Relaxed structures: Ag3BrI2

In Ag3BrI2, every Ag atom was replaced by Na, K, Cu or Au. Each began in the structure of Ag3BrI2, and the atoms and the lattice relaxed within its symmetry.

Ag3BrI2 (Imm2), relaxed in LDA (GPAW):
{"group": "Imm2", "cell": {"a": 4.446, "b": 13.318, "c": 6.211}, "sites": [["Ag", "2a", 0, 0, 0.995], ["Ag", "4d", 0, 0.3371, 0.0232], ["Br", "2b", 0, 0.5, 0.2648], ["I", "4d", 0, 0.1641, 0.2634]]}

Au3BrI2 (Imm2), unstable to distortion according to a learned potential, relaxed in LDA (GPAW):
{"group": "Imm2", "cell": {"a": 4.508, "b": 11.681, "c": 6.786}, "sites": [["Au", "2a", 0, 0, 0.0472], ["Au", "4d", 0, 0.2425, 0.0371], ["Br", "2b", 0, 0.5, 0.7069], ["I", "4d", 0, 0.1573, 0.6692]]}

Na3BrI2 (Imm2), held on the lattice of Ag3BrI2, relaxed in PBEsol (VASP):
{"group": "Imm2", "cell": {"a": 4.504, "b": 13.492, "c": 6.304}, "sites": [["Br", "2b", 0, 0.5, 0.7288], ["I", "4d", 0, 0.1628, 0.7394], ["Na", "2a", 0, 0, 0.0202], ["Na", "4d", 0, 0.3421, 0.9695]]}
